Crystal record: Hf2Nb3C2N3 (C2/m)

The starting structure is that of NbN (Fm-3m), with 2/5 of the Nb replaced by Hf and 2/5 of the N replaced by C in one ordered arrangement.

How was it computed?
We optimised the atoms and lattice with plane-wave PBEsol in VASP, keeping the symmetry. For comparison we relaxed it with the machine-learned potential PET-OMat-S.

Computing times, on virtual CPUs of a shared server
Method | k-points | One run
PBEsol (VASP) | 11×11×11 | not given
MS2 (VASP) | 11×11×11 | not given
rSCAN (Quantum ESPRESSO) | 11×11×11 | 41 min on 16 CPUs
PET-OMat-S | n/a | under 1 s on 1 CPU
One run is the wall time to compute the 10-atom cell from scratch, at fixed geometry with those k-points, plus any analysis of its bands, orbitals and charges, which differs between methods.

The density of states is a broadened average over interpolated bands, and can be 20% or more from the value at the Fermi level itself. The formation energy's elemental references include diamond-cubic C. The k-mesh alone can make changes of about 3% in the density of states, so its trend here is hardly resolved.

Where are the atoms?
data_Hf2Nb3C2N3
_symmetry_space_group_name_H-M 'C2/m'
_symmetry_Int_Tables_number 12
_cell_length_a 10.507
_cell_length_b 3.149
_cell_length_c 7.712
_cell_angle_alpha 90
_cell_angle_beta 119.27
_cell_angle_gamma 90
loop_
_atom_site_label
_atom_site_fract_x
_atom_site_fract_y
_atom_site_fract_z
C1 0.2022 0 0.2965
N1 0.4046 0 0.1034
N2 0 0 0.5
Nb1 0.7883 0 0.1849
Nb2 0 0 0
Hf1 0.5988 0 0.3961

What is known of its stability?
At 0 K, PET-OMat-S finds a vibration that is very soft or unstable.

What does the calculation predict?
Formation energy (eV/atom): PBEsol gives −1.258, PET-OMat-S gives −1.099
Volume per atom (Å³): PBEsol gives 11.13, PET-OMat-S gives 11.59
Bulk modulus (GPa): PET-OMat-S gives 260
Density of states at E_F (states/eV per atom): PBEsol gives 0.37

It has no band gap in PBEsol, and the states at the Fermi level are mainly Nb d.